Relaxed structures from a DFT study of W on Al's site in Al2O3 (R-3c); neutral

They can include metastable forms, forms that only their symmetry keeps from distorting, and reference structures, such as a clean host or a free molecule. Many lattices were held, and may come from another functional.

A supercell with the defect (31 Al, 48 O and 1 W atoms, net moment 3 μB), relaxed in r2SCAN:
80
Lattice="-4.7539 -8.2341 0 -9.5079 0 0 -4.7539 -2.7447 -8.6536" pbc="T T T"
Al -14.262 -8.234 -8.414
Al -9.517 -8.199 -8.434
Al -11.85 -4.126 -8.434
Al -7.156 -4.142 -8.434
O -13.381 -9.591 -7.567
O -8.491 -9.455 -7.623
O -15.877 -8.317 -7.566
O -11.158 -8.349 -7.569
O -13.527 -6.792 -7.567
O -8.775 -6.733 -7.579
O -10.952 -5.501 -7.58
O -6.205 -5.488 -7.569
O -13.451 -4.388 -7.623
O -8.795 -4.231 -7.579
O -11.16 -2.628 -7.569
O -6.582 -2.624 -7.623
Al -11.879 -6.861 -6.732
Al -7.134 -6.857 -6.732
Al -9.511 -2.75 -6.732
W -4.753 -2.746 -6.733
Al -16.595 -9.572 -6.254
Al -11.937 -9.586 -6.254
Al -14.254 -5.545 -6.254
Al -9.508 -5.489 -6.255
O -14.973 -9.716 -5.398
O -12.625 -8.111 -5.398
O -7.862 -8.12 -5.403
O -15.188 -6.878 -5.398
O -10.43 -6.855 -5.408
O -12.608 -5.602 -5.403
O -7.864 -5.607 -5.408
O -10.23 -4.009 -5.409
O -8.054 -2.749 -5.403
O -10.314 -9.659 -5.33
O -5.495 -4.104 -5.331
O -12.714 -2.708 -5.331
Al -14.262 -8.234 -4.551
Al -9.509 -8.207 -4.551
Al -11.861 -4.13 -4.55
Al -7.154 -4.132 -4.55
Al -11.889 -6.862 -4.085
Al -7.128 -6.866 -4.085
Al -9.506 -2.741 -4.085
Al -4.754 -2.744 -4.039
O -11.151 -5.377 -3.25
O -8.59 -4.122 -3.25
O -10.972 -8.22 -3.224
O -6.208 -8.235 -3.239
O -13.535 -6.973 -3.238
O -8.782 -6.967 -3.25
O -6.412 -5.391 -3.224
O -3.826 -4.114 -3.239
O -11.139 -2.855 -3.223
O -6.403 -2.864 -3.239
O -8.78 -1.258 -3.239
O -4.032 -1.255 -3.239
Al -9.508 -5.49 -2.405
Al -4.747 -5.492 -2.407
Al -7.136 -1.378 -2.407
Al -2.378 -1.365 -2.407
Al -14.262 -8.234 -1.905
Al -9.518 -8.232 -1.926
Al -11.878 -4.109 -1.926
Al -7.127 -4.127 -1.926
O -12.613 -8.348 -1.068
O -7.877 -8.348 -1.113
O -5.482 -6.751 -1.069
O -10.236 -6.747 -1.087
O -12.797 -5.473 -1.113
O -8.056 -5.492 -1.087
O -10.232 -4.232 -1.087
O -5.479 -4.227 -1.084
O -7.849 -2.65 -1.114
O -3.109 -2.634 -1.085
O -10.429 -1.372 -1.068
O -5.673 -1.376 -1.084
Al -7.157 -6.867 -0.257
Al -11.876 -6.837 -0.256
Al -9.49 -2.765 -0.256
Al -4.754 -2.745 -0.238

A supercell with the defect (63 Al, 96 O and 1 W atoms, net moment 3 μB), relaxed in r2SCAN:
160
Lattice="9.5079 -5.4894 -4.3268 0 10.9788 -4.3268 9.5079 5.4894 4.3268" pbc="T T T"
W 9.508 5.489 -6.732
Al 9.515 2.691 -6.255
Al 7.08 6.882 -6.255
Al 11.928 6.895 -6.255
O 8.58 1.354 -5.407
O 11.163 2.633 -5.407
O 6.206 5.484 -5.407
O 13.553 6.754 -5.407
O 6.39 8.36 -5.407
O 11.154 8.351 -5.407
O 8.767 4.133 -5.327
O 11.053 5.526 -5.327
O 8.703 6.809 -5.327
Al 9.512 0.005 -4.565
Al 4.756 8.228 -4.565
Al 14.255 8.236 -4.565
Al 7.106 4.102 -4.544
Al 11.91 4.103 -4.544
Al 9.507 8.263 -4.544
Al 9.496 -2.708 -4.11
Al 7.128 1.367 -4.083
Al 11.884 1.371 -4.092
Al 4.752 5.49 -4.092
Al 14.268 5.49 -4.083
Al 2.415 9.598 -4.11
Al 7.127 9.611 -4.083
Al 11.886 9.607 -4.092
Al 16.613 9.577 -4.11
Al 9.508 5.489 -4.028
O 10.528 -3.964 -3.298
O 10.235 -1.239 -3.252
O 12.805 0.003 -3.251
O 3.108 5.376 -3.251
O 3.317 8.224 -3.252
O 0.811 9.332 -3.298
O 14.971 9.484 -3.252
O 12.61 11.088 -3.251
O 17.184 11.1 -3.298
O 7.853 -2.855 -3.242
O 5.481 -1.255 -3.247
O 8.05 0 -3.243
O 5.48 1.262 -3.245
O 10.234 1.27 -3.248
O 7.846 2.844 -3.224
O 12.614 2.853 -3.244
O 5.671 4.118 -3.244
O 10.435 4.117 -3.226
O 15.183 4.115 -3.245
O 7.856 5.372 -3.226
O 12.63 5.373 -3.224
O 5.491 6.97 -3.248
O 10.232 6.979 -3.226
O 14.991 6.971 -3.243
O 12.798 8.228 -3.248
O 17.562 8.229 -3.242
O 8.048 8.251 -3.224
O 5.483 9.497 -3.243
O 10.238 9.498 -3.244
O 3.108 11.094 -3.242
O 7.861 11.092 -3.245
Al 7.129 -1.366 -2.402
Al 11.884 -1.365 -2.411
Al 4.752 2.746 -2.405
Al 9.504 2.744 -2.398
Al 14.261 2.743 -2.406
Al 2.383 6.859 -2.411
Al 7.132 6.865 -2.398
Al 11.887 6.859 -2.398
Al 16.634 6.857 -2.402
Al 4.76 10.977 -2.402
Al 9.509 10.979 -2.406
Al 14.256 10.974 -2.411
Al 4.755 0.001 -1.927
Al 9.506 0.005 -1.925
Al 14.252 0.001 -1.936
Al 2.382 4.125 -1.936
Al 7.132 4.116 -1.911
Al 11.885 4.118 -1.911
Al 16.637 4.118 -1.927
Al 4.759 8.233 -1.925
Al 9.507 8.234 -1.911
Al 14.258 8.23 -1.925
Al 7.131 12.349 -1.927
Al 11.889 12.342 -1.936
O 3.839 -1.374 -1.085
O 8.585 -1.362 -1.078
O 13.337 -1.37 -1.082
O 1.652 -0.11 -1.071
O 6.401 -0.106 -1.082
O 11.155 -0.109 -1.087
O 15.89 -0.114 -1.115
O 4.032 1.487 -1.087
O 8.78 1.485 -1.08
O 13.527 1.485 -1.092
O 18.285 1.486 -1.071
O 6.212 2.745 -1.078
O 10.962 2.745 -1.079
O 15.712 2.749 -1.087
O 1.464 2.764 -1.115
O 4.03 4.01 -1.092
O 8.78 4.007 -1.074
O 13.532 4.007 -1.078
O 18.286 4.012 -1.085
O 1.653 5.602 -1.082
O 6.404 5.602 -1.079
O 11.155 5.6 -1.074
O 15.907 5.597 -1.082
O 3.836 6.861 -1.087
O 8.588 6.861 -1.074
O 13.34 6.862 -1.079
O 6.403 8.122 -1.079
O 11.157 8.121 -1.079
O 15.902 8.116 -1.078
O 4.036 9.714 -1.078
O 8.779 9.716 -1.078
O 13.532 9.715 -1.087
O 6.215 10.977 -1.082
O 10.965 10.972 -1.092
O 8.779 12.233 -1.087
O 13.533 12.235 -1.082
O 6.398 13.83 -1.085
O 11.169 13.818 -1.115
O 8.586 15.093 -1.071
Al 2.391 1.401 -0.259
Al 16.607 1.37 -0.259
Al 9.525 13.697 -0.259
Al 7.134 1.371 -0.24
Al 11.883 1.372 -0.247
Al 4.755 5.491 -0.247
Al 9.508 5.489 -0.229
Al 14.261 5.492 -0.24
Al 7.129 9.604 -0.24
Al 11.886 9.605 -0.247
Al 9.508 2.744 0.243
Al 4.772 2.752 0.236
Al 14.246 2.757 0.236
Al 7.13 6.861 0.243
Al 11.885 6.862 0.243
Al 9.505 10.959 0.236
O 5.681 1.37 1.08
O 10.426 1.367 1.073
O 15.135 1.4 1.086
O 7.86 2.636 1.084
O 12.606 2.635 1.069
O 3.152 2.661 1.086
O 5.487 4.234 1.069
O 10.232 4.229 1.086
O 8.054 5.493 1.086
O 12.803 5.489 1.084
O 10.238 6.747 1.086
O 5.478 6.756 1.073
O 7.861 8.343 1.084
O 12.619 8.346 1.073
O 10.431 9.599 1.069
O 7.854 10.863 1.08
O 10.236 12.408 1.086
Al 7.127 4.124 1.916
Al 11.88 4.11 1.916
Al 9.516 8.233 1.916
Al 9.508 5.489 2.418

A supercell with the defect (31 Al, 48 O and 1 W atoms, net moment 3 μB), relaxed in HSE06:
80
Lattice="-4.7509 -8.2288 0 -9.5018 0 0 -4.7509 -2.7429 -8.6486" pbc="T T T"
Al -14.253 -8.229 -8.409
Al -9.511 -8.195 -8.429
Al -11.844 -4.124 -8.43
Al -7.151 -4.139 -8.429
O -13.372 -9.586 -7.563
O -8.489 -9.455 -7.622
O -15.869 -8.313 -7.563
O -11.151 -8.343 -7.565
O -13.519 -6.786 -7.564
O -8.771 -6.728 -7.576
O -10.946 -5.498 -7.576
O -6.202 -5.484 -7.566
O -13.446 -4.38 -7.621
O -8.79 -4.229 -7.576
O -11.154 -2.627 -7.566
O -6.572 -2.622 -7.622
Al -11.871 -6.857 -6.731
Al -7.13 -6.852 -6.731
Al -9.505 -2.749 -6.731
W -4.751 -2.744 -6.724
Al -16.585 -9.566 -6.251
Al -11.93 -9.58 -6.251
Al -14.245 -5.542 -6.251
Al -9.502 -5.486 -6.251
O -14.964 -9.71 -5.397
O -12.617 -8.106 -5.397
O -7.858 -8.115 -5.402
O -15.179 -6.874 -5.396
O -10.424 -6.85 -5.406
O -12.601 -5.598 -5.402
O -7.859 -5.604 -5.406
O -10.224 -4.006 -5.407
O -8.048 -2.747 -5.402
O -10.305 -9.655 -5.33
O -5.491 -4.098 -5.331
O -12.71 -2.707 -5.33
Al -14.253 -8.229 -4.55
Al -9.503 -8.203 -4.55
Al -11.854 -4.127 -4.55
Al -7.149 -4.129 -4.55
Al -11.882 -6.857 -4.083
Al -7.125 -6.861 -4.083
Al -9.5 -2.739 -4.083
Al -4.751 -2.743 -4.032
O -8.584 -4.12 -3.25
O -10.965 -8.215 -3.224
O -6.205 -8.229 -3.239
O -13.527 -6.969 -3.238
O -8.778 -6.963 -3.25
O -11.145 -5.373 -3.25
O -6.408 -5.387 -3.224
O -3.824 -4.111 -3.238
O -11.133 -2.854 -3.223
O -6.4 -2.862 -3.237
O -8.775 -1.257 -3.239
O -4.03 -1.254 -3.238
Al -9.502 -5.486 -2.405
Al -4.744 -5.489 -2.408
Al -7.133 -1.376 -2.408
Al -2.377 -1.364 -2.408
Al -14.253 -8.229 -1.905
Al -9.513 -8.227 -1.925
Al -11.87 -4.106 -1.925
Al -7.123 -4.125 -1.925
O -12.605 -8.343 -1.07
O -7.873 -8.343 -1.114
O -10.231 -6.742 -1.088
O -5.479 -6.747 -1.07
O -12.79 -5.469 -1.114
O -8.051 -5.489 -1.087
O -10.225 -4.229 -1.087
O -5.476 -4.225 -1.085
O -7.844 -2.648 -1.114
O -3.107 -2.632 -1.085
O -10.423 -1.371 -1.07
O -5.671 -1.375 -1.085
Al -7.152 -6.864 -0.259
Al -11.871 -6.833 -0.258
Al -9.484 -2.762 -0.258
Al -4.751 -2.743 -0.24

A supercell with the defect (31 Al, 48 O and 1 W atoms, net moment 3 μB), relaxed in PBEsol:
80
Lattice="-4.7727 -8.2666 0 -9.5455 0 0 -4.7727 -2.7555 -8.6721" pbc="T T T"
Al -14.319 -8.267 -8.431
Al -9.557 -8.235 -8.449
Al -7.181 -4.158 -8.449
Al -11.9 -4.14 -8.449
O -13.429 -9.63 -7.586
O -8.529 -9.502 -7.636
O -15.944 -8.354 -7.585
O -11.204 -8.382 -7.587
O -13.583 -6.814 -7.586
O -8.813 -6.759 -7.597
O -10.995 -5.522 -7.597
O -6.229 -5.512 -7.588
O -13.51 -4.397 -7.636
O -8.83 -4.25 -7.596
O -11.204 -2.636 -7.588
O -6.598 -2.632 -7.637
Al -11.927 -6.887 -6.751
Al -7.163 -6.885 -6.751
Al -9.547 -2.76 -6.751
W -4.773 -2.756 -6.742
Al -16.664 -9.613 -6.267
Al -11.98 -9.625 -6.267
Al -14.312 -5.563 -6.267
Al -9.546 -5.511 -6.267
O -15.032 -9.757 -5.412
O -7.892 -8.152 -5.417
O -12.674 -8.142 -5.412
O -15.25 -6.905 -5.412
O -10.474 -6.882 -5.421
O -12.658 -5.626 -5.416
O -7.894 -5.632 -5.421
O -10.27 -4.023 -5.422
O -8.087 -2.759 -5.416
O -10.35 -9.7 -5.346
O -5.517 -4.114 -5.347
O -12.77 -2.721 -5.347
Al -14.319 -8.267 -4.565
Al -9.546 -8.239 -4.565
Al -11.908 -4.148 -4.565
Al -7.184 -4.147 -4.565
Al -11.937 -6.89 -4.092
Al -7.157 -6.893 -4.092
Al -9.544 -2.751 -4.092
Al -4.773 -2.755 -4.047
O -8.818 -6.996 -3.257
O -11.197 -5.397 -3.258
O -8.623 -4.138 -3.258
O -11.013 -8.253 -3.234
O -6.231 -8.267 -3.247
O -13.589 -7.003 -3.246
O -6.439 -5.409 -3.234
O -3.84 -4.131 -3.249
O -11.186 -2.869 -3.233
O -6.43 -2.876 -3.248
O -8.817 -1.261 -3.247
O -4.048 -1.258 -3.249
Al -9.546 -5.511 -2.414
Al -4.767 -5.514 -2.417
Al -7.165 -1.382 -2.417
Al -2.387 -1.372 -2.416
Al -14.319 -8.267 -1.906
Al -9.555 -8.265 -1.928
Al -11.926 -4.126 -1.928
Al -7.157 -4.142 -1.928
O -12.661 -8.382 -1.072
O -7.906 -8.383 -1.114
O -10.276 -6.772 -1.091
O -5.504 -6.775 -1.073
O -12.852 -5.496 -1.114
O -8.09 -5.513 -1.091
O -10.272 -4.251 -1.091
O -5.501 -4.245 -1.089
O -7.88 -2.657 -1.115
O -3.121 -2.643 -1.089
O -10.473 -1.379 -1.072
O -5.698 -1.381 -1.089
Al -11.924 -6.865 -0.261
Al -7.185 -6.893 -0.261
Al -9.529 -2.776 -0.261
Al -4.773 -2.756 -0.244
